Relaxed structures: K2Sb2HfS6

Films of K2Sb2HfS6 with (10-10) faces were cut to different thicknesses. Each has the bulk's composition, and bare surfaces. Indices refer to the conventional cell of the ordered crystal (P-3). The in-plane lattice was held at the bulk's, and all atoms relaxed.

K2Sb2HfS6 (P-3), relaxed in PBEsol:
{"group": "P-3", "cell": {"a": 6.762, "c": 7.317}, "sites": [["Hf", "1a", 0, 0, 0], ["K", "2d", "1/3", "2/3", 0.532], ["S", "6g", 0.044, 0.3272, 0.2011], ["Sb", "2d", "1/3", "2/3", 0.0136]]}

The (10-10) surface of K2Sb2HfS6 (P-3), 5.9 Å film, relaxed in PBEsol:
11
Lattice="6.7622 0 0 0 7.3163 0 0 0 16.9043" pbc="T T F"
S 4.489 6.895 6.2
Sb 6.714 0.588 6.805
K 4.583 3.857 6.753
S 2.222 1.967 7.483
S 1.148 5.942 7.948
Hf 3.381 0 8.452
S 5.614 1.375 8.956
S 4.54 5.349 9.421
Sb 0.048 6.728 10.1
K 2.179 3.46 10.151
S 2.274 0.421 10.704

The (10-10) surface of K2Sb2HfS6 (P-3), 11.7 Å film, relaxed in PBEsol:
22
Lattice="6.7622 0 0 0 7.3163 0 0 0 22.7607" pbc="T T F"
K 6.716 3.733 6.345
S 4.489 5.853 6.733
Sb 6.748 0.028 6.834
S 2.118 1.567 6.865
Hf 3.369 0.02 8.237
S 5.44 1.535 8.267
S 1.219 5.866 8.423
K 0.005 3.584 10.309
S 4.48 5.913 10.251
S 2.463 1.444 10.378
Sb 6.73 0.007 10.586
Sb 3.414 7.31 12.175
S 0.918 5.872 12.382
S 5.663 1.404 12.51
K 3.376 3.732 12.452
S 2.162 1.45 14.338
S 4.703 5.782 14.494
Hf 0.012 7.296 14.524
S 1.263 5.749 15.896
Sb 3.395 7.288 15.927
S 5.654 1.464 16.028
K 3.428 3.584 16.416

The (10-10) surface of K2Sb2HfS6 (P-3), 17.6 Å film, relaxed in PBEsol:
33
Lattice="6.7622 0 0 0 7.3163 0 0 0 28.6171" pbc="T T F"
K 6.636 3.798 6.389
S 4.439 5.968 6.655
Sb 6.727 0.071 6.835
S 2.075 1.634 6.92
Hf 3.35 0.073 8.268
S 5.434 1.566 8.285
S 1.174 5.93 8.499
S 4.546 5.912 10.173
K 0.056 3.523 10.336
S 2.512 1.453 10.385
Sb 6.609 7.301 10.542
Sb 3.297 0.089 12.317
K 3.414 3.867 12.362
S 0.814 5.844 12.379
S 5.518 1.446 12.597
S 2.016 1.499 14.055
Hf 0 0 14.309
S 4.746 5.817 14.563
S 1.244 5.87 16.02
S 5.948 1.472 16.238
K 3.349 3.45 16.255
Sb 3.466 7.228 16.3
Sb 0.153 0.015 18.076
S 4.25 5.863 18.232
K 6.706 3.793 18.281
S 2.217 1.405 18.445
S 5.588 1.387 20.118
S 1.328 5.751 20.332
Hf 3.412 7.244 20.349
S 4.688 5.683 21.697
Sb 0.035 7.245 21.782
S 2.323 1.348 21.962
K 0.126 3.518 22.228
